HfMoB4 (Immm)

HfMoB4 was modelled from HfTaB4 (Immm) by replacing Ta by Mo.

We optimised the atoms and lattice with plane-wave r2SCAN, keeping the symmetry. For comparison we relaxed it with PBEsol.

Computing times, on virtual CPUs of a shared AMD EPYC server
Method | k-points | One run
r2SCAN | 13×13×13 | 67 s on 1 CPU
PBEsol | 13×13×13 | 48 s on 1 CPU
r2SCAN+D3(BJ)-ATM+SOC | 13×13×13 | 64 s on 2 CPUs
HSE06 | 11×11×11 | 30 s on 8 CPUs
PBEsol+DMFT (w2dynamics) | 14×14×14 | not given
One run is the wall time to compute the 6-atom cell from scratch, at fixed geometry with those k-points, plus any analysis of its bands, orbitals and charges, which differs between methods. DMFT's k-points and times are for primitive cells, which can have fewer atoms, and one run covers its bands and all the iterations of its loop.

The plasma energy is the unscreened one, from the bands' slopes on the Fermi surface, which was sampled on a fine grid of its own, and not on the k-mesh. It is not the plasmon's energy, which is shifted by transitions between bands. Among metals that have been measured, Drude fits to optical data mostly come within 10% of such values for simple and noble metals. They are up to about 40% lower for transition metals and their compounds, and lower still for strongly correlated ones. The mean over directions is a root mean square. Spin-orbit coupling can matter with Hf: in tests on metals with 5d elements, it lowered the plasma energy by 5% typically and 17% at most. The resistivity is only the part that phonons cause in a perfect, ordered crystal, by the Boltzmann equation with harmonic phonons and no thermal expansion. In tests, half of 74 compounds measured 1.1 to 2 times r2SCAN's value, or 1.2 to 2.1 times PBEsol's, in part from their defects. A quarter measured more, carbides often several times as much, and a few about a third less than was computed. Spin-orbit coupling is left out, and can matter with Hf: in tests with Ta, W, Re, Ir and Pt, leaving it out put the resistivity 4 to 36% low. The mean over directions is the inverse of the mean conductivity, and is near a polycrystal's value.

Method | Formation energy (eV/atom) | Volume per atom (Å³) | Resistivity from phonons at 300 K (mean over directions), in μΩ cm | Drude plasma energy (mean over directions), in eV
r2SCAN | −0.688 | 9.26 | 17.06 | 6.36
PBEsol | −0.725 | 9.13 | 13.44 | 6.36

It has no band gap in r2SCAN. It has none in HSE06 either. Dynamical mean-field theory (PBEsol+DMFT in w2dynamics; U = 3.2 eV and J = 0.53 eV on Mo d) describes the paramagnet at 600 K. Such results depend on U and J. The paramagnet is a Fermi liquid. It has a mass enhancement of 1.1 and no large unscreened d moment.

At 0 K, r2SCAN finds no imaginary vibration in a supercell of 750 atoms.

data_HfMoB4
_symmetry_space_group_name_H-M 'Immm'
_symmetry_Int_Tables_number 71
_cell_length_a 3.102
_cell_length_b 5.329
_cell_length_c 6.724
_cell_angle_alpha 90
_cell_angle_beta 90
_cell_angle_gamma 90
loop_
_atom_site_label
_atom_site_fract_x
_atom_site_fract_y
_atom_site_fract_z
B1 0 0.3342 0.2503
Hf1 0 0 0
Mo1 0 0 0.5